WPt3S8 (Imm2)

This crystal was modelled from WMo3S8 (Imm2; itself made from MoS2 by substitution) by replacing Mo by Pt.

VASP relaxed the cell in PBE+D3(BJ), with PBE PAW potentials (S, W_sv, Pt), a 450 eV cutoff, Gaussian smearing of 0.1 eV.

Computing times, on virtual CPUs of a shared server
Method | k-points | One run
PBE+D3(BJ) (VASP) | 11×11×11 | 3.8 min on 8 CPUs
r2SCAN+rVV10 (VASP) | 11×11×11 | 6 min on 16 CPUs
One run is the wall time to compute the 12-atom cell from scratch, at fixed geometry with those k-points, plus any analysis of its bands, orbitals and charges, which differs between methods.

An atom moved by 1.5 Å as the cell relaxed, so its bonds may not be those that it was built with. A machine-learned potential finds that this structure, once disturbed, distorts and gains at least 73 meV per atom. The density of states is a broadened average over interpolated bands, and can be 20% or more from the value at the Fermi level itself. The formation energy's elemental references include the S8 molecule.

data_WPt3S8
_symmetry_space_group_name_H-M 'Imm2'
_symmetry_Int_Tables_number 44
_cell_length_a 3.533
_cell_length_b 22.974
_cell_length_c 5.401
_cell_angle_alpha 90
_cell_angle_beta 90
_cell_angle_gamma 90
loop_
_atom_site_label
_atom_site_fract_x
_atom_site_fract_y
_atom_site_fract_z
S1 0 0.4339 0.1364
S2 0 0.149 0.8648
S3 0 0.2817 0.9152
S4 0 0.0657 0.135
Pt1 0 0.2876 0.4232
Pt2 0 0 0.5744
W1 0 0.5 0.4764

Method | Formation energy (eV/atom) | Volume per atom (Å³) | Density of states within 0.4 eV of E_F (states/eV per atom)
PBE+D3(BJ) | −0.280 | 18.27 | 0.34

It has no band gap in PBE+D3(BJ), and the states at the Fermi level are mainly W d, S p and Pt d.